Relaxed structures: Pt3NiCuAl7

One point defect at a time was put into Pt3NiCuAl7: Al vacancy (site 2 of 5); Al vacancy (site 3 of 5). The perfect cell has 24 atoms. Its lattice was held, and the atoms relaxed.

A neutral Al vacancy (site 2 of 5) in Pt3NiCuAl7 (Amm2), 24-atom cell, relaxed in r2SCAN:
23
Lattice="-8.2084 0 0 0 8.2327 0 -4.1042 -4.1164 -5.8454" pbc="T T T"
Cu -10.261 4.113 -5.831
Cu -6.156 4.08 -5.817
Al -10.261 -2.053 -4.406
Al -6.156 -2.029 -4.445
Ni -8.224 -0.012 -4.384
Ni -4.089 -0.012 -4.384
Al -10.261 2.05 -4.366
Al -6.156 1.985 -4.378
Al -8.214 4.131 -4.404
Al -4.099 4.131 -4.404
Pt -8.201 -2.037 -2.93
Pt -4.112 -2.037 -2.93
Pt -8.164 2.052 -2.949
Pt -4.148 2.052 -2.949
Al -8.228 4.091 -1.459
Al -4.085 4.091 -1.459
Al -2.052 6.196 -1.473
Al -8.217 0.027 -1.436
Al -4.096 0.027 -1.436
Al -6.156 2.046 -1.414
Al -6.156 6.195 -1.434
Pt -6.156 4.123 -0.004
Pt -2.052 4.158 -0.014

A neutral Al vacancy (site 2 of 5) in Pt3NiCuAl7 (Amm2), 24-atom cell, relaxed in PBEsol:
23
Lattice="-8.204 0 0 0 8.2193 0 -4.102 -4.1096 -5.832" pbc="T T T"
Cu -10.255 4.106 -5.813
Cu -6.153 4.076 -5.803
Al -10.255 -2.032 -4.391
Al -6.153 -2.017 -4.441
Ni -8.216 -0.011 -4.378
Ni -4.09 -0.011 -4.378
Al -6.153 1.967 -4.372
Al -8.208 4.122 -4.393
Al -4.098 4.122 -4.393
Al -10.255 2.028 -4.339
Pt -8.195 -2.034 -2.922
Pt -4.111 -2.034 -2.922
Pt -8.159 2.051 -2.941
Pt -4.147 2.051 -2.941
Al -8.225 4.08 -1.45
Al -4.081 4.08 -1.45
Al -2.051 6.186 -1.467
Al -8.223 0.034 -1.441
Al -4.083 0.034 -1.441
Al -6.153 2.04 -1.411
Al -6.153 6.188 -1.43
Pt -6.153 4.118 -0.007
Pt -2.051 4.144 -0.022

A neutral Al vacancy (site 3 of 5) in Pt3NiCuAl7 (Amm2), 24-atom cell, relaxed in r2SCAN:
23
Lattice="-8.2084 0 0 0 8.2327 0 -4.1042 -4.1164 -5.8454" pbc="T T T"
Cu -10.259 4.116 -5.835
Cu -6.158 4.116 -5.835
Al -10.282 -2.006 -4.413
Al -6.135 -2.006 -4.413
Ni -4.104 0 -4.421
Al -10.282 2.006 -4.413
Al -6.135 2.006 -4.413
Al -8.208 4.116 -4.395
Al -4.104 4.116 -4.395
Ni -8.208 0 -4.345
Pt -8.208 -2.05 -2.921
Pt -8.208 2.05 -2.921
Pt -4.104 2.076 -2.91
Pt -4.104 6.156 -2.91
Al -4.104 0 -1.461
Al -8.208 0 -1.415
Al -6.143 2.046 -1.444
Al -2.066 2.046 -1.444
Al -8.208 4.116 -1.38
Al -6.143 6.186 -1.444
Al -2.066 6.186 -1.444
Pt -6.058 4.116 -0.059
Pt -2.15 4.116 -0.059

A neutral Al vacancy (site 3 of 5) in Pt3NiCuAl7 (Amm2), 24-atom cell, relaxed in PBEsol:
23
Lattice="-8.204 0 0 0 8.2193 0 -4.102 -4.1096 -5.832" pbc="T T T"
Cu -10.251 4.11 -5.815
Cu -6.157 4.11 -5.815
Al -10.281 -1.968 -4.399
Al -6.127 -1.968 -4.399
Ni -4.102 0 -4.446
Al -10.281 1.968 -4.399
Al -6.127 1.968 -4.399
Al -8.204 4.11 -4.379
Al -4.102 4.11 -4.386
Ni -8.204 0 -4.311
Pt -8.204 2.055 -2.905
Pt -4.102 2.079 -2.902
Pt -4.102 6.14 -2.902
Pt -8.204 6.164 -2.905
Al -4.102 0 -1.473
Al -8.204 0 -1.416
Al -6.138 2.034 -1.442
Al -2.066 2.034 -1.442
Al -6.138 6.186 -1.442
Al -2.066 6.186 -1.442
Al -8.204 4.11 -1.34
Pt -6.009 4.11 -0.086
Pt -2.195 4.11 -0.086
